Relaxed structures: PaP2

One point defect at a time was put into PaP2: P vacancy (8-fold site); P vacancy (5-fold site); Pa vacancy. The perfect cell has 24 atoms. Its lattice was held, and the atoms relaxed.

PaP2 (P4/nmm), relaxed in r2SCAN (our DFT code):
{"group": "P4/nmm", "origin": 2, "cell": {"a": 3.862, "c": 7.869}, "sites": [["P", "2a", 0.25, 0.75, 0], ["P", "2c", 0.25, 0.25, 0.6387], ["Pa", "2c", 0.25, 0.25, 0.2775]]}

PaP2 (P4/nmm), relaxed in PBEsol (VASP):
{"group": "P4/nmm", "origin": 2, "cell": {"a": 3.822, "c": 7.722}, "sites": [["P", "2a", 0.25, 0.75, 0], ["P", "2c", 0.25, 0.25, 0.6424], ["Pa", "2c", 0.25, 0.25, 0.28]]}

A neutral P vacancy (8-fold site) in PaP2 (P4/nmm), 24-atom cell, relaxed in r2SCAN (our DFT code):
{"group": "I-4m2", "cell": {"a": 7.724, "c": 15.739}, "sites": [["P", "2b", 0, 0, 0.5], ["P", "4f", 0, 0.5, 0.0012], ["P", "8g", 0.2477, 0.2477, 0.5], ["P", "8i", 0, 0.2447, 0.1777], ["P", "8i", 0, 0.2495, 0.6818], ["Pa", "8i", 0, 0.2507, 0.3596], ["Pa", "8i", 0, 0.2544, 0.8627]]}

A neutral P vacancy (8-fold site) in PaP2 (P4/nmm), 24-atom cell, relaxed in PBEsol (VASP):
{"group": "I-4m2", "cell": {"a": 7.643, "c": 15.445}, "sites": [["P", "2a", 0, 0, 0], ["P", "4f", 0, 0.5, 0.5015], ["P", "8g", 0.2456, 0.2456, 0], ["P", "8i", 0, 0.245, 0.6757], ["P", "8i", 0, 0.2496, 0.1803], ["Pa", "8i", 0, 0.2503, 0.8576], ["Pa", "8i", 0, 0.2538, 0.3619]]}

A neutral P vacancy (5-fold site) in PaP2 (P4/nmm), 24-atom cell, relaxed in r2SCAN (our DFT code):
{"group": "I4mm", "cell": {"a": 7.724, "c": 15.739}, "sites": [["P", "2a", 0, 0, 0.8179], ["P", "4b", 0, 0.5, 0.3213], ["P", "8c", 0.2445, 0.2445, 0.1825], ["P", "8d", 0, 0.2676, 0.4989], ["P", "8d", 0, 0.2788, 0.9995], ["Pa", "2a", 0, 0, 0.1194], ["Pa", "2a", 0, 0, 0.6334], ["Pa", "4b", 0, 0.5, 0.1463], ["Pa", "8c", 0.2469, 0.2469, 0.8624]]}

A neutral P vacancy (5-fold site) in PaP2 (P4/nmm), 24-atom cell, relaxed in PBEsol (VASP):
{"group": "I4mm", "cell": {"a": 7.643, "c": 15.445}, "sites": [["P", "2a", 0, 0, 0.8197], ["P", "4b", 0, 0.5, 0.3233], ["P", "8c", 0.2458, 0.2458, 0.1804], ["P", "8d", 0, 0.2643, 0.4991], ["P", "8d", 0, 0.274, 0.9995], ["Pa", "2a", 0, 0, 0.1248], ["Pa", "2a", 0, 0, 0.6359], ["Pa", "4b", 0, 0.5, 0.1463], ["Pa", "8c", 0.2477, 0.2477, 0.8607]]}

A neutral Pa vacancy in PaP2 (P4/nmm), 24-atom cell, relaxed in r2SCAN (our DFT code):
{"group": "I4mm", "cell": {"a": 7.724, "c": 15.739}, "sites": [["P", "2a", 0, 0, 0.3181], ["P", "2a", 0, 0, 0.823], ["P", "4b", 0, 0.5, 0.3168], ["P", "8c", 0.2487, 0.2487, 0.6807], ["P", "8d", 0, 0.2118, 0.0032], ["P", "8d", 0, 0.2168, 0.5004], ["Pa", "2a", 0, 0, 0.6498], ["Pa", "4b", 0, 0.5, 0.1336], ["Pa", "8c", 0.2497, 0.2497, 0.3577]]}

A neutral Pa vacancy in PaP2 (P4/nmm), 24-atom cell, relaxed in PBEsol (VASP):
{"group": "I4mm", "cell": {"a": 7.643, "c": 15.445}, "sites": [["P", "2a", 0, 0, 0.3191], ["P", "2a", 0, 0, 0.8249], ["P", "4b", 0, 0.5, 0.318], ["P", "8c", 0.2485, 0.2485, 0.1784], ["P", "8d", 0, 0.2165, 0.0035], ["P", "8d", 0, 0.2214, 0.5006], ["Pa", "2a", 0, 0, 0.6496], ["Pa", "4b", 0, 0.5, 0.1346], ["Pa", "8c", 0.2499, 0.2499, 0.3578]]}
